Relaxed structures: CrFeBr6

Biaxial strain was applied to a sheet of CrFeBr6 in its plane. Positive strain is tensile. Only the atoms relaxed in the strained cells.

A sheet of CrFeBr6, spin-polarized, not the ground state, relaxed in PBEsol (VASP):
8
Lattice="6.3363 0 0 -3.1682 5.4874 0 0 0 15.9018" pbc="T T F"
Br 2.068 0.14 6.51
Br 5.181 1.721 6.51
Br 2.255 3.626 6.51
Fe 0 0 7.95
Cr 3.168 1.829 7.95
Br 4.268 0.14 9.39
Br 1.155 1.721 9.39
Br 4.081 3.626 9.39

A sheet of CrFeBr6, -1.6% biaxial strain in its plane, spin-polarized, not the ground state, relaxed in PBEsol (VASP):
8
Lattice="6.2352 0 0 -3.1176 5.3998 0 0 0 15.9018" pbc="T T F"
Br 2.051 0.109 6.499
Br 5.115 1.722 6.499
Br 2.187 3.569 6.499
Fe 0 0 7.95
Cr 3.118 1.8 7.95
Br 4.184 0.109 9.401
Br 1.12 1.722 9.401
Br 4.049 3.569 9.401

A sheet of CrFeBr6, -0.8% biaxial strain in its plane, spin-polarized, not the ground state, relaxed in PBEsol (VASP):
8
Lattice="6.2859 0 0 -3.1429 5.4437 0 0 0 15.9018" pbc="T T F"
Br 2.06 0.124 6.505
Br 5.148 1.722 6.505
Br 2.22 3.597 6.505
Fe 0 0 7.95
Cr 3.143 1.815 7.95
Br 4.225 0.124 9.396
Br 1.138 1.722 9.396
Br 4.066 3.597 9.396

A sheet of CrFeBr6, +0.8% biaxial strain in its plane, spin-polarized, not the ground state, relaxed in PBEsol (VASP):
8
Lattice="6.3872 0 0 -3.1936 5.5315 0 0 0 15.9018" pbc="T T F"
Br 2.077 0.156 6.516
Br 5.214 1.72 6.516
Br 2.291 3.655 6.516
Fe 0 0 7.95
Cr 3.194 1.844 7.95
Br 4.311 0.156 9.385
Br 1.173 1.72 9.385
Br 4.097 3.655 9.385

A sheet of CrFeBr6, +1.6% biaxial strain in its plane, spin-polarized, not the ground state, relaxed in PBEsol (VASP):
8
Lattice="6.4379 0 0 -3.219 5.5754 0 0 0 15.9018" pbc="T T F"
Br 2.084 0.173 6.521
Br 5.246 1.719 6.521
Br 2.326 3.684 6.521
Fe 0 0 7.95
Cr 3.219 1.858 7.95
Br 4.354 0.173 9.38
Br 1.192 1.719 9.38
Br 4.112 3.684 9.38
